Crystal record: TaSb3O8F4 (Fmmm)

This crystal was modelled from TaO2F (P42/mmc) by replacing 75% of the Ta by Sb in an ordered pattern.

How was it computed?
Quantum ESPRESSO relaxed the cell in PBEsol, with GBRV 1.5 ultrasoft PBEsol pseudopotentials, cutoffs of 50 Ry for the orbitals and 400 Ry for the density, and Gaussian smearing of 0.1 eV. A copy was also relaxed with the machine-learned potential SevenNet-0.

Computing times, on virtual CPUs of a shared server
Method | k-points | One run
PBEsol (Quantum ESPRESSO) | 6×6×6 | 2.7 min on 16 CPUs
SevenNet-0 | n/a | under 1 s on 1 CPU
One run is the wall time to compute the 16-atom cell from scratch, at fixed geometry with those k-points, plus any analysis of its bands, orbitals and charges, which differs between methods.

A machine-learned potential finds that this structure, once disturbed, distorts and gains at least 20 meV per atom.

What does the calculation predict?
Property | PBEsol | SevenNet-0
Formation energy (eV/atom) | −1.773 | −1.801
Volume per atom (Å³) | 14.80 | 15.14

What is known of its stability?
At 0 K, SevenNet-0 finds it unstable, with imaginary vibration at the zone centre (down to 103i cm⁻¹).

Where are the atoms?
data_TaSb3O8F4
_symmetry_space_group_name_H-M 'Fmmm'
_symmetry_Int_Tables_number 69
_cell_length_a 7.874
_cell_length_b 7.894
_cell_length_c 15.243
_cell_angle_alpha 90
_cell_angle_beta 90
_cell_angle_gamma 90
loop_
_atom_site_label
_atom_site_fract_x
_atom_site_fract_y
_atom_site_fract_z
O1 0 0 0.1249
O2 0 0 0.3748
O3 0.25 0 0.25
O4 0 0.2508 0
F1 0 0.25 0.25
F2 0.2505 0 0
Sb1 0 0 0.2494
Sb2 0 0 0
Ta1 0 0 0.5

Ta has 2 F at 1.96 and 4 O at 1.91 to 1.97 Å; Sb has 2 F at 1.97 and 4 O at 1.90 to 1.98 Å.